Relaxed structures: CaCoOS

In CaCoOS, every Co atom was replaced by Fe or Cu. Each began in the structure of CaCoOS, and the atoms and the lattice relaxed within its symmetry.

CaCoOS (Cmcm), spin-polarized, unstable to distortion according to a learned potential, relaxed in PBE (Quantum ESPRESSO):
{"group": "Cmcm", "cell": {"a": 3.646, "b": 11.996, "c": 5.67}, "sites": [["Ca", "4c", 0, 0.3955, 0.25], ["Co", "4c", 0, 0.1078, 0.25], ["O", "4a", 0, 0, 0], ["S", "4c", 0, 0.2893, 0.75]]}
